Magnetic moments of Sr2NiMoO6 (I4/m)

The starting structure is Materials Project mp-18940.

VASP relaxed the atoms and the lattice in PBE+U, with PBE PAW potentials (O, Ni_pv, Sr_sv, Mo_pv), a 520 eV cutoff, Gaussian smearing of 0.05 eV, U = 6.2 eV on Ni d, U = 4.38 eV on Mo d and 5×5×5 k-points along the computed cell's own vectors. r2SCAN was run once at that geometry, with no U, from the same starting spins. The spins are collinear and spin–orbit coupling is left out, so no moment has an orbital part. An atom's moment is the part within a sphere round it, so the atoms' moments needn't add up to the cell's. In a test, such moments on V to Ni lay typically 0.2 to 0.4 μB from measured ordered moments. In a test, a search of spin orders like the one below ended with antiparallel spins for three in four known antiferromagnets, and with parallel ones for seven in eight ferromagnets.

Computing times, on virtual CPUs of a shared server
Method | k-points | Work | Runs | Total CPU time
PBE+U (VASP) | 5×5×5 | 1 cell of 20 atoms, relaxed | 8 | 6.2 h
r2SCAN (VASP) | 5×5×5 | 1 cell of 20 atoms, fixed geometry | 1 | 2.3 h
A total includes any relaxation, mostly from another method's geometry, and further runs for band edges, spin states, other properties or references, whose cells and meshes can differ.

The PBE+U formation energy is against the pure elements, each relaxed by the same method but with no U on Ni or Mo. It includes the fitted corrections of Wang et al. (2021) that the Materials Project uses: −0.687 eV for each O, −2.541 eV for each Ni and −3.202 eV for each Mo. In a test on known compounds, such values lay typically 0.05 eV per atom from measured enthalpies, and over 0.18 in one case of ten. It doesn't show whether the crystal is stable against other compounds.

The crystal is tetragonal (I4/m). Its 20-atom cell in POSCAR format:
Sr2NiMoO6
1.0
0 5.5949 0
-2.7974 -2.7974 4.0122
8.3923 2.7974 4.0122
O Ni Sr Mo
12 2 4 2
Direct
0.1297 0.3891 0.1297
0.3703 0.1109 0.3703
0.8702 0.6489 0.3511
0.1871 0.8893 0.1107
0.3129 0.6107 0.3893
0.6298 0.8511 0.1489
0.6297 0.8891 0.6297
0.8703 0.6109 0.8703
0.3702 0.1489 0.8511
0.6871 0.3893 0.6107
0.8129 0.1107 0.8893
0.1298 0.3511 0.6489
0 0 0
0.5 0.5 0.5
0.875 0.125 0.375
0.625 0.375 0.125
0.375 0.625 0.875
0.125 0.875 0.625
0.25 0.75 0.25
0.75 0.25 0.75

Spin moments in μB, in the same order of atoms:
PBE+U: 0.02 −0.02 −0.02 0.02 −0.02 0.02 −0.02 0.02 0.02 −0.02 0.02 −0.02 1.79 −1.79 0.00 0.00 0.00 0.00 0.00 0.00
r2SCAN: 0.04 −0.04 −0.04 0.03 −0.03 0.04 −0.04 0.04 0.04 −0.03 0.03 −0.04 1.67 −1.67 0.00 0.00 0.00 0.00 0.00 0.00

Property | Method and value
Net spin moment of the 20-atom cell | PBE+U gives 0.00 μB, r2SCAN gives 0.00 μB
Formation energy | PBE+U gives −2.523 eV/atom
Volume | PBE+U gives 12.56 Å³ per atom

In PBE+U the state given has antiparallel spins that cancel, and a gap at the computed k-points. Its spins started with sizes of 3 μB on Ni. The cell was doubled to hold this order. The crystal was first relaxed from a start with parallel spins, and two other patterns of signs were then tried at that geometry. The lower lay 10 meV per atom of Ni below the first state, so it was relaxed in its turn and is the one given. The first had parallel spins, with a net moment of 4.00 μB for this cell. An order that wasn't tried may lie lower. The relaxation kept the symmetry of the atoms and their starting spins. Any distortions of under 0.02 Å were then averaged out.

The measured lattice constant a is 5.54726 Å at 295 K (Eriksson et al., 2006; the middle of 3 reports), while PBE+U gives 5.595 Å. The measured lattice constant c is 7.8955 Å (Crystallography Open Database entry 4031530, 2003; the middle of 3 reports), while PBE+U gives 8.024 Å. The measured ordered moment of Ni is 1.88 μB at 20 K (Eriksson et al., 2006; it includes the orbital moment), while PBE+U gives 1.79 μB. The measured formation enthalpy is −2.506 eV/atom at 298 K (Sereda et al., 2018; it is an enthalpy at finite temperature), while PBE+U gives −2.523 eV/atom.